Relaxed structures: SbAgSe2

In SbAgSe2, a fraction x of the Sb atoms was replaced by As. Every composition used one cell of 16 atoms with 4 of these sites, and the atoms and the lattice relaxed.

SbAgSe2 (R-3m), relaxed in r2SCAN+D3(BJ):
{"group": "R-3m", "cell": {"a": 4.077, "c": 19.458}, "sites": [["Ag", "3a", 0, 0, 0], ["Sb", "3b", 0, 0, 0.5], ["Se", "6c", 0, 0, 0.2522]]}

Sb3AsAg4Se8 (R-3m), relaxed in PBEsol:
{"group": "R-3m", "cell": {"a": 8.045, "c": 19.053}, "sites": [["Ag", "3a", 0, 0, 0], ["Ag", "9e", 0, 0.5, 0], ["As", "3b", 0, 0, 0.5], ["Sb", "9d", 0, 0.5, 0.5], ["Se", "6c", 0, 0, 0.2544], ["Se", "18h", 0.0106, 0.5053, 0.2518]]}

Sb3AsAg4Se8 (R-3m), relaxed in r2SCAN+D3(BJ):
{"group": "R-3m", "cell": {"a": 8.056, "c": 19.436}, "sites": [["Ag", "3a", 0, 0, 0], ["Ag", "9e", 0, 0.5, 0], ["As", "3b", 0, 0, 0.5], ["Sb", "9d", 0, 0.5, 0.5], ["Se", "6c", 0, 0, 0.2524], ["Se", "18h", 0.0105, 0.5052, 0.2501]]}

SbAsAg2Se4 (P2/m), relaxed in r2SCAN:
{"group": "P2/m", "cell": {"a": 6.926, "b": 4.004, "c": 6.932, "beta": 109.41}, "sites": [["Ag", "1a", 0, 0, 0], ["Ag", "1e", 0.5, 0.5, 0], ["As", "1f", 0, 0.5, 0.5], ["Sb", "1g", 0.5, 0, 0.5], ["Se", "2m", 0.2369, 0, 0.7424], ["Se", "2n", 0.2398, 0.5, 0.2506]]}

SbAsAg2Se4 (P2/m), relaxed in PBEsol:
{"group": "P2/m", "cell": {"a": 6.754, "b": 3.973, "c": 6.876, "beta": 109.86}, "sites": [["Ag", "1a", 0, 0, 0], ["Ag", "1f", 0, 0.5, 0.5], ["As", "1e", 0.5, 0.5, 0], ["Sb", "1g", 0.5, 0, 0.5], ["Se", "2m", 0.2513, 0, 0.7605], ["Se", "2n", 0.244, 0.5, 0.2376]]}

SbAsAg2Se4 (P2/m), relaxed in r2SCAN+D3(BJ):
{"group": "P2/m", "cell": {"a": 6.865, "b": 3.98, "c": 6.885, "beta": 109.46}, "sites": [["Ag", "1a", 0, 0, 0], ["Ag", "1f", 0, 0.5, 0.5], ["As", "1e", 0.5, 0.5, 0], ["Sb", "1g", 0.5, 0, 0.5], ["Se", "2m", 0.2561, 0, 0.7624], ["Se", "2n", 0.249, 0.5, 0.2396]]}

SbAs3Ag4Se8 (R-3m), unstable to distortion according to a learned potential, relaxed in PBEsol:
{"group": "R-3m", "cell": {"a": 7.84, "c": 19.043}, "sites": [["Ag", "3a", 0, 0, 0], ["Ag", "9e", 0, 0.5, 0], ["As", "9d", 0, 0.5, 0.5], ["Sb", "3b", 0, 0, 0.5], ["Se", "6c", 0, 0, 0.2474], ["Se", "18h", 0.0098, 0.5049, 0.7503]]}

SbAs3Ag4Se8 (R-3m), unstable to distortion according to a learned potential, relaxed in r2SCAN+D3(BJ):
{"group": "R-3m", "cell": {"a": 7.852, "c": 19.402}, "sites": [["Ag", "3a", 0, 0, 0], ["Ag", "9e", 0, 0.5, 0], ["As", "9d", 0, 0.5, 0.5], ["Sb", "3b", 0, 0, 0.5], ["Se", "6c", 0, 0, 0.2458], ["Se", "18h", 0.01, 0.505, 0.7519]]}

AsAgSe2 (R-3m), relaxed in r2SCAN:
{"group": "R-3m", "cell": {"a": 3.893, "c": 19.599}, "sites": [["Ag", "3a", 0, 0, 0], ["As", "3b", 0, 0, 0.5], ["Se", "6c", 0, 0, 0.2456]]}

AsAgSe2 (R-3m), relaxed in r2SCAN+D3(BJ):
{"group": "R-3m", "cell": {"a": 3.869, "c": 19.418}, "sites": [["Ag", "3a", 0, 0, 0], ["As", "3b", 0, 0, 0.5], ["Se", "6c", 0, 0, 0.246]]}
